Tetragonal Ca4MgAg from first principles

The starting structure is a calculated one from the Alexandria database (agm005827222).

Structure relaxed by r2SCAN in our DFT code. Relaxed separately: PBEsol (our DFT code).

Computing times, on virtual CPUs of a shared AMD EPYC server
Method | k-points | One run
r2SCAN (our DFT code) | 11×11×3 | 57 s on 1 CPU
PBEsol (our DFT code) | 11×11×3 | 22 s on 1 CPU
r2SCAN-L (VASP) | 11×11×3 | not given
r2SCAN+SOC (our DFT code) | 11×11×3 | 90 s on 2 CPUs
HSE06 (our DFT code) | 9×9×3 | 58 s on 6 CPUs
One run is the wall time to compute the 6-atom cell from scratch, at fixed geometry with those k-points, plus any analysis of its bands, orbitals and charges, which differs between methods.

The plasma energy is the unscreened one, from the bands' slopes on the Fermi surface, which was sampled on a fine grid of its own, and not on the k-mesh. It is not the plasmon's energy, which is shifted by transitions between bands. Among metals that have been measured, Drude fits to optical data mostly come within 10% of such values for simple and noble metals. They are up to about 40% lower for transition metals and their compounds, and lower still for strongly correlated ones. The mean over directions is a root mean square. The resistivity is only the part that phonons cause in a perfect, ordered crystal, by the Boltzmann equation with harmonic phonons and no thermal expansion. In tests, half of 74 compounds measured 1.1 to 2 times r2SCAN's value, or 1.2 to 2.1 times PBEsol's, in part from their defects. A quarter measured more, carbides often several times as much, and a few about a third less than was computed. The mean over directions is the inverse of the mean conductivity, and is near a polycrystal's value.

data_Ca4MgAg
_symmetry_space_group_name_H-M 'P4/mmm'
_symmetry_Int_Tables_number 123
_cell_length_a 3.78
_cell_length_b 3.78
_cell_length_c 13.849
_cell_angle_alpha 90
_cell_angle_beta 90
_cell_angle_gamma 90
loop_
_atom_site_label
_atom_site_fract_x
_atom_site_fract_y
_atom_site_fract_z
Mg1 0 0 0
Ca1 0 0 0.3719
Ca2 0.5 0.5 0.1569
Ag1 0.5 0.5 0.5

Property | Method and value
Formation energy (eV/atom) | r2SCAN gives −0.118, PBEsol gives −0.125
Volume per atom (Å³) | r2SCAN gives 32.98, PBEsol gives 31.54
Resistivity from phonons at 300 K (mean over directions), in μΩ cm | r2SCAN gives 13.8, PBEsol gives 14.2
Drude plasma energy (mean over directions), in eV | r2SCAN gives 4.54, PBEsol gives 4.30

It has no band gap in r2SCAN. It has none in HSE06 either.

At 0 K, r2SCAN finds no imaginary vibration in a supercell of 192 atoms.